Relaxed structures: Ge2BiSb3Te8

In Ge2BiSb3Te8, every Te atom was replaced by S or Se. Each began in the structure of Ge2BiSb3Te8, and the atoms and the lattice relaxed within its symmetry.

Ge2BiSb3Te8 (C222), unstable to distortion according to a learned potential, relaxed in PBEsol (Quantum ESPRESSO):
{"group": "C222", "cell": {"a": 8.563, "b": 11.985, "c": 8.524}, "sites": [["Bi", "2b", 0, 0.5, 0], ["Ge", "2a", 0, 0, 0], ["Ge", "2c", 0, 0.5, 0.5], ["Sb", "2d", 0, 0, 0.5], ["Sb", "4k", 0.25, 0.25, 0.7496], ["Te", "4g", 0, 0.2419, 0], ["Te", "4h", 0, 0.255, 0.5], ["Te", "8l", 0.2472, 0.005, 0.2533]]}

Ge2BiSb3Te8 (C222), unstable to distortion according to a learned potential, relaxed in r2SCAN (VASP):
{"group": "C222", "cell": {"a": 8.639, "b": 12.153, "c": 8.626}, "sites": [["Bi", "2b", 0, 0.5, 0], ["Ge", "2a", 0, 0, 0], ["Ge", "2c", 0, 0.5, 0.5], ["Sb", "2d", 0, 0, 0.5], ["Sb", "4k", 0.25, 0.25, 0.7495], ["Te", "4g", 0, 0.243, 0], ["Te", "4h", 0, 0.2541, 0.5], ["Te", "8l", 0.2472, 0.0019, 0.2533]]}

Ge2BiSb3Te8 (C222), unstable to distortion according to a learned potential, relaxed in PBE (CP2K):
{"group": "C222", "cell": {"a": 8.745, "b": 12.284, "c": 8.718}, "sites": [["Bi", "2b", 0, 0.5, 0], ["Ge", "2a", 0, 0, 0], ["Ge", "2c", 0, 0.5, 0.5], ["Sb", "2d", 0, 0, 0.5], ["Sb", "4k", 0.25, 0.25, 0.7493], ["Te", "4g", 0, 0.2429, 0], ["Te", "4h", 0, 0.2545, 0.5], ["Te", "8l", 0.2475, 0.0025, 0.2529]]}

Ge2BiSb3S8 (C222), unstable to distortion according to a learned potential, relaxed in PBEsol (Quantum ESPRESSO):
{"group": "C222", "cell": {"a": 7.704, "b": 10.785, "c": 7.706}, "sites": [["Bi", "2b", 0, 0.5, 0], ["Ge", "2a", 0, 0, 0], ["Ge", "2c", 0, 0.5, 0.5], ["S", "4g", 0, 0.2423, 0], ["S", "4h", 0, 0.2534, 0.5], ["S", "8l", 0.2465, 0.0012, 0.2545], ["Sb", "2d", 0, 0, 0.5], ["Sb", "4k", 0.25, 0.25, 0.7488]]}

Ge2BiSb3S8 (C222), unstable to distortion according to a learned potential, relaxed in r2SCAN (VASP):
{"group": "C222", "cell": {"a": 7.765, "b": 10.886, "c": 7.765}, "sites": [["Bi", "2b", 0, 0.5, 0], ["Ge", "2a", 0, 0, 0], ["Ge", "2c", 0, 0.5, 0.5], ["S", "4g", 0, 0.2435, 0], ["S", "4h", 0, 0.2522, 0.5], ["S", "8l", 0.2466, 0.0007, 0.7454], ["Sb", "2d", 0, 0, 0.5], ["Sb", "4k", 0.25, 0.25, 0.7485]]}

Ge2BiSb3S8 (C222), unstable to distortion according to a learned potential, relaxed in PBE (CP2K):
{"group": "C222", "cell": {"a": 7.863, "b": 10.984, "c": 7.866}, "sites": [["Bi", "2b", 0, 0.5, 0], ["Ge", "2a", 0, 0, 0], ["Ge", "2c", 0, 0.5, 0.5], ["S", "4g", 0, 0.2435, 0], ["S", "4h", 0, 0.2528, 0.5], ["S", "8l", 0.2473, 0.0005, 0.7461], ["Sb", "2d", 0, 0, 0.5], ["Sb", "4k", 0.25, 0.25, 0.7485]]}

Ge2BiSb3Se8 (C222), unstable to distortion according to a learned potential, relaxed in PBEsol (Quantum ESPRESSO):
{"group": "C222", "cell": {"a": 8.023, "b": 11.209, "c": 8.018}, "sites": [["Bi", "2b", 0, 0.5, 0], ["Ge", "2a", 0, 0, 0], ["Ge", "2c", 0, 0.5, 0.5], ["Sb", "2d", 0, 0, 0.5], ["Sb", "4k", 0.25, 0.25, 0.7492], ["Se", "4g", 0, 0.2421, 0], ["Se", "4h", 0, 0.2543, 0.5], ["Se", "8l", 0.2469, 0.004, 0.2538]]}

Ge2BiSb3Se8 (C222), unstable to distortion according to a learned potential, relaxed in r2SCAN (VASP):
{"group": "C222", "cell": {"a": 8.095, "b": 11.334, "c": 8.096}, "sites": [["Bi", "2b", 0, 0.5, 0], ["Ge", "2a", 0, 0, 0], ["Ge", "2c", 0, 0.5, 0.5], ["Sb", "2d", 0, 0, 0.5], ["Sb", "4k", 0.25, 0.25, 0.749], ["Se", "4g", 0, 0.2432, 0], ["Se", "4h", 0, 0.2532, 0.5], ["Se", "8l", 0.247, 0.0016, 0.2539]]}

Ge2BiSb3Se8 (C222), unstable to distortion according to a learned potential, relaxed in PBE (CP2K):
{"group": "C222", "cell": {"a": 8.199, "b": 11.437, "c": 8.198}, "sites": [["Bi", "2b", 0, 0.5, 0], ["Ge", "2a", 0, 0, 0], ["Ge", "2c", 0, 0.5, 0.5], ["Sb", "2d", 0, 0, 0.5], ["Sb", "4k", 0.25, 0.25, 0.749], ["Se", "4g", 0, 0.2432, 0], ["Se", "4h", 0, 0.2536, 0.5], ["Se", "8l", 0.2475, 0.0022, 0.2534]]}
